Relaxed structures: SrGa3Al4

In SrGa3Al4, every Sr atom was replaced by Ca, Ba or La. Each began in the structure of SrGa3Al4, and the atoms and the lattice relaxed within its symmetry.

SrGa3Al4 (P4/mmm), relaxed in LDA (GPAW):
{"group": "P4/mmm", "cell": {"a": 4.477, "c": 7.826}, "sites": [["Al", "4i", 0, 0.5, 0.3264], ["Ga", "1b", 0, 0, 0.5], ["Ga", "2h", 0.5, 0.5, 0.1584], ["Sr", "1a", 0, 0, 0]]}

SrGa3Al4 (P4/mmm), relaxed in N12 (VASP):
{"group": "P4/mmm", "cell": {"a": 4.456, "c": 7.818}, "sites": [["Al", "4i", 0, 0.5, 0.3279], ["Ga", "1b", 0, 0, 0.5], ["Ga", "2h", 0.5, 0.5, 0.1593], ["Sr", "1a", 0, 0, 0]]}

SrGa3Al4 (P4/mmm), relaxed in r2SCAN+D4 (our DFT code):
{"group": "P4/mmm", "cell": {"a": 4.477, "c": 7.942}, "sites": [["Al", "4i", 0, 0.5, 0.3274], ["Ga", "1b", 0, 0, 0.5], ["Ga", "2h", 0.5, 0.5, 0.1585], ["Sr", "1a", 0, 0, 0]]}

SrGa3Al4 (P4/mmm), relaxed in HSE06 (our DFT code):
{"group": "P4/mmm", "cell": {"a": 4.543, "c": 7.931}, "sites": [["Al", "4i", 0, 0.5, 0.328], ["Ga", "1b", 0, 0, 0.5], ["Ga", "2h", 0.5, 0.5, 0.16], ["Sr", "1a", 0, 0, 0]]}

SrGa3Al4 (P4/mmm), relaxed in HSE12 (our DFT code):
{"group": "P4/mmm", "cell": {"a": 4.535, "c": 7.927}, "sites": [["Al", "4i", 0, 0.5, 0.328], ["Ga", "1b", 0, 0, 0.5], ["Ga", "2h", 0.5, 0.5, 0.1597], ["Sr", "1a", 0, 0, 0]]}

SrGa3Al4 (P4/mmm), relaxed in vdW-DF-cx (SIESTA):
{"group": "P4/mmm", "cell": {"a": 4.542, "c": 7.936}, "sites": [["Al", "4i", 0, 0.5, 0.3269], ["Ga", "1b", 0, 0, 0.5], ["Ga", "2h", 0.5, 0.5, 0.1593], ["Sr", "1a", 0, 0, 0]]}

CaGa3Al4 (P4/mmm), relaxed in PBEsol (our DFT code):
{"group": "P4/mmm", "cell": {"a": 4.418, "c": 7.921}, "sites": [["Al", "4i", 0, 0.5, 0.324], ["Ca", "1a", 0, 0, 0], ["Ga", "1b", 0, 0, 0.5], ["Ga", "2h", 0.5, 0.5, 0.1549]]}

CaGa3Al4 (P4/mmm), relaxed in LDA (GPAW):
{"group": "P4/mmm", "cell": {"a": 4.405, "c": 7.851}, "sites": [["Al", "4i", 0, 0.5, 0.3234], ["Ca", "1a", 0, 0, 0], ["Ga", "1b", 0, 0, 0.5], ["Ga", "2h", 0.5, 0.5, 0.1548]]}

CaGa3Al4 (P4/mmm), relaxed in N12 (VASP):
{"group": "P4/mmm", "cell": {"a": 4.386, "c": 7.835}, "sites": [["Al", "4i", 0, 0.5, 0.3254], ["Ca", "1a", 0, 0, 0], ["Ga", "1b", 0, 0, 0.5], ["Ga", "2h", 0.5, 0.5, 0.1558]]}

CaGa3Al4 (P4/mmm), relaxed in r2SCAN+D4 (our DFT code):
{"group": "P4/mmm", "cell": {"a": 4.41, "c": 7.912}, "sites": [["Al", "4i", 0, 0.5, 0.3246], ["Ca", "1a", 0, 0, 0], ["Ga", "1b", 0, 0, 0.5], ["Ga", "2h", 0.5, 0.5, 0.1553]]}

CaGa3Al4 (P4/mmm), relaxed in HSE06 (our DFT code):
{"group": "P4/mmm", "cell": {"a": 4.475, "c": 7.922}, "sites": [["Al", "4i", 0, 0.5, 0.3249], ["Ca", "1a", 0, 0, 0], ["Ga", "1b", 0, 0, 0.5], ["Ga", "2h", 0.5, 0.5, 0.1568]]}

CaGa3Al4 (P4/mmm), relaxed in HSE12 (our DFT code):
{"group": "P4/mmm", "cell": {"a": 4.463, "c": 7.928}, "sites": [["Al", "4i", 0, 0.5, 0.3249], ["Ca", "1a", 0, 0, 0], ["Ga", "1b", 0, 0, 0.5], ["Ga", "2h", 0.5, 0.5, 0.1565]]}

CaGa3Al4 (P4/mmm), relaxed in vdW-DF-cx (SIESTA):
{"group": "P4/mmm", "cell": {"a": 4.467, "c": 7.951}, "sites": [["Al", "4i", 0, 0.5, 0.3239], ["Ca", "1a", 0, 0, 0], ["Ga", "1b", 0, 0, 0.5], ["Ga", "2h", 0.5, 0.5, 0.1557]]}

BaGa3Al4 (P4/mmm), relaxed in LDA (GPAW):
{"group": "P4/mmm", "cell": {"a": 4.544, "c": 7.871}, "sites": [["Al", "4i", 0, 0.5, 0.3289], ["Ba", "1a", 0, 0, 0], ["Ga", "1b", 0, 0, 0.5], ["Ga", "2h", 0.5, 0.5, 0.1613]]}

BaGa3Al4 (P4/mmm), relaxed in N12 (VASP):
{"group": "P4/mmm", "cell": {"a": 4.517, "c": 7.873}, "sites": [["Al", "4i", 0, 0.5, 0.3299], ["Ba", "1a", 0, 0, 0], ["Ga", "1b", 0, 0, 0.5], ["Ga", "2h", 0.5, 0.5, 0.162]]}

BaGa3Al4 (P4/mmm), relaxed in r2SCAN+D4 (our DFT code):
{"group": "P4/mmm", "cell": {"a": 4.552, "c": 8.001}, "sites": [["Al", "4i", 0, 0.5, 0.3299], ["Ba", "1a", 0, 0, 0], ["Ga", "1b", 0, 0, 0.5], ["Ga", "2h", 0.5, 0.5, 0.1622]]}

BaGa3Al4 (P4/mmm), relaxed in vdW-DF-cx (SIESTA):
{"group": "P4/mmm", "cell": {"a": 4.608, "c": 7.978}, "sites": [["Al", "4i", 0, 0.5, 0.3291], ["Ba", "1a", 0, 0, 0], ["Ga", "1b", 0, 0, 0.5], ["Ga", "2h", 0.5, 0.5, 0.162]]}

LaGa3Al4 (P4/mmm), unstable to distortion according to a learned potential, relaxed in PBEsol (our DFT code):
{"group": "P4/mmm", "cell": {"a": 4.53, "c": 7.615}, "sites": [["Al", "4i", 0, 0.5, 0.3254], ["Ga", "1b", 0, 0, 0.5], ["Ga", "2h", 0.5, 0.5, 0.1596], ["La", "1a", 0, 0, 0]]}

LaGa3Al4 (P4/mmm), unstable to distortion according to a learned potential, relaxed in LDA (GPAW):
{"group": "P4/mmm", "cell": {"a": 4.515, "c": 7.56}, "sites": [["Al", "4i", 0, 0.5, 0.3249], ["Ga", "1b", 0, 0, 0.5], ["Ga", "2h", 0.5, 0.5, 0.1596], ["La", "1a", 0, 0, 0]]}

LaGa3Al4 (P4/mmm), unstable to distortion according to a learned potential, relaxed in N12 (VASP):
{"group": "P4/mmm", "cell": {"a": 4.484, "c": 7.63}, "sites": [["Al", "4i", 0, 0.5, 0.3278], ["Ga", "1b", 0, 0, 0.5], ["Ga", "2h", 0.5, 0.5, 0.1607], ["La", "1a", 0, 0, 0]]}

LaGa3Al4 (P4/mmm), unstable to distortion according to a learned potential, relaxed in r2SCAN+D4 (our DFT code):
{"group": "P4/mmm", "cell": {"a": 4.528, "c": 7.645}, "sites": [["Al", "4i", 0, 0.5, 0.3267], ["Ga", "1b", 0, 0, 0.5], ["Ga", "2h", 0.5, 0.5, 0.1599], ["La", "1a", 0, 0, 0]]}

LaGa3Al4 (P4/mmm), unstable to distortion according to a learned potential, relaxed in HSE06 (our DFT code):
{"group": "P4/mmm", "cell": {"a": 4.59, "c": 7.616}, "sites": [["Al", "4i", 0, 0.5, 0.327], ["Ga", "1b", 0, 0, 0.5], ["Ga", "2h", 0.5, 0.5, 0.1619], ["La", "1a", 0, 0, 0]]}

LaGa3Al4 (P4/mmm), unstable to distortion according to a learned potential, relaxed in HSE12 (our DFT code):
{"group": "P4/mmm", "cell": {"a": 4.581, "c": 7.617}, "sites": [["Al", "4i", 0, 0.5, 0.3274], ["Ga", "1b", 0, 0, 0.5], ["Ga", "2h", 0.5, 0.5, 0.1618], ["La", "1a", 0, 0, 0]]}

LaGa3Al4 (P4/mmm), unstable to distortion according to a learned potential, relaxed in vdW-DF-cx (SIESTA):
{"group": "P4/mmm", "cell": {"a": 4.579, "c": 7.651}, "sites": [["Al", "4i", 0, 0.5, 0.3252], ["Ga", "1b", 0, 0, 0.5], ["Ga", "2h", 0.5, 0.5, 0.1606], ["La", "1a", 0, 0, 0]]}

CaGa3Al4 (P4/mmm), held on the lattice of SrGa3Al4, relaxed in r2SCAN (our DFT code):
{"group": "P4/mmm", "cell": {"a": 4.498, "c": 7.968}, "sites": [["Al", "4i", 0, 0.5, 0.3251], ["Ca", "1a", 0, 0, 0], ["Ga", "1b", 0, 0, 0.5], ["Ga", "2h", 0.5, 0.5, 0.1569]]}

CaGa3Al4 (P4/mmm), held on the lattice of SrGa3Al4, relaxed in PBEsol (our DFT code):
{"group": "P4/mmm", "cell": {"a": 4.489, "c": 7.901}, "sites": [["Al", "4i", 0, 0.5, 0.3241], ["Ca", "1a", 0, 0, 0], ["Ga", "1b", 0, 0, 0.5], ["Ga", "2h", 0.5, 0.5, 0.1566]]}

CaGa3Al4 (P4/mmm), held on the lattice of SrGa3Al4, relaxed in LDA (GPAW):
{"group": "P4/mmm", "cell": {"a": 4.477, "c": 7.826}, "sites": [["Al", "4i", 0, 0.5, 0.3238], ["Ca", "1a", 0, 0, 0], ["Ga", "1b", 0, 0, 0.5], ["Ga", "2h", 0.5, 0.5, 0.1567]]}

CaGa3Al4 (P4/mmm), held on the lattice of SrGa3Al4, relaxed in N12 (VASP):
{"group": "P4/mmm", "cell": {"a": 4.456, "c": 7.819}, "sites": [["Al", "4i", 0, 0.5, 0.3253], ["Ca", "1a", 0, 0, 0], ["Ga", "1b", 0, 0, 0.5], ["Ga", "2h", 0.5, 0.5, 0.1574]]}

CaGa3Al4 (P4/mmm), held on the lattice of SrGa3Al4, relaxed in r2SCAN+D4 (our DFT code):
{"group": "P4/mmm", "cell": {"a": 4.477, "c": 7.943}, "sites": [["Al", "4i", 0, 0.5, 0.325], ["Ca", "1a", 0, 0, 0], ["Ga", "1b", 0, 0, 0.5], ["Ga", "2h", 0.5, 0.5, 0.1565]]}

CaGa3Al4 (P4/mmm), held on the lattice of SrGa3Al4, relaxed in HSE06 (our DFT code):
{"group": "P4/mmm", "cell": {"a": 4.544, "c": 7.929}, "sites": [["Al", "4i", 0, 0.5, 0.3255], ["Ca", "1a", 0, 0, 0], ["Ga", "1b", 0, 0, 0.5], ["Ga", "2h", 0.5, 0.5, 0.1582]]}

CaGa3Al4 (P4/mmm), held on the lattice of SrGa3Al4, relaxed in HSE12 (our DFT code):
{"group": "P4/mmm", "cell": {"a": 4.535, "c": 7.926}, "sites": [["Al", "4i", 0, 0.5, 0.3257], ["Ca", "1a", 0, 0, 0], ["Ga", "1b", 0, 0, 0.5], ["Ga", "2h", 0.5, 0.5, 0.1581]]}

CaGa3Al4 (P4/mmm), held on the lattice of SrGa3Al4, relaxed in vdW-DF-cx (SIESTA):
{"group": "P4/mmm", "cell": {"a": 4.542, "c": 7.935}, "sites": [["Al", "4i", 0, 0.5, 0.3244], ["Ca", "1a", 0, 0, 0], ["Ga", "1b", 0, 0, 0.5], ["Ga", "2h", 0.5, 0.5, 0.1576]]}
